Relaxed structures: Pb3ZrTi2O9

In Pb3ZrTi2O9, every Ti atom was replaced by Nb, Sn or Hf. Each began in the structure of Pb3ZrTi2O9, and the atoms and the lattice relaxed within its symmetry.

Pb3ZrTi2O9 (Cmm2), relaxed in PBE (GPAW):
{"group": "Cmm2", "cell": {"a": 5.576, "b": 16.728, "c": 4.572}, "sites": [["O", "2a", 0, 0, 0.9862], ["O", "4c", 0.25, 0.25, 0.5188], ["O", "4e", 0, 0.3299, 0.0292], ["O", "8f", 0.2416, 0.4133, 0.5135], ["Pb", "2b", 0, 0.5, 0.8499], ["Pb", "4e", 0, 0.1688, 0.855], ["Ti", "4e", 0, 0.331, 0.4115], ["Zr", "2a", 0, 0, 0.4103]]}

Pb3ZrSn2O9 (Cmm2), held on the lattice of Pb3ZrTi2O9, relaxed in PBE (GPAW):
{"group": "Cmm2", "cell": {"a": 5.576, "b": 16.728, "c": 4.572}, "sites": [["O", "2a", 0, 0, 0.9844], ["O", "4c", 0.25, 0.25, 0.5299], ["O", "4e", 0, 0.3292, 0.9813], ["O", "8f", 0.2473, 0.4159, 0.5191], ["Pb", "2b", 0, 0.5, 0.8615], ["Pb", "4e", 0, 0.1699, 0.8758], ["Sn", "4e", 0, 0.333, 0.4136], ["Zr", "2a", 0, 0, 0.406]]}
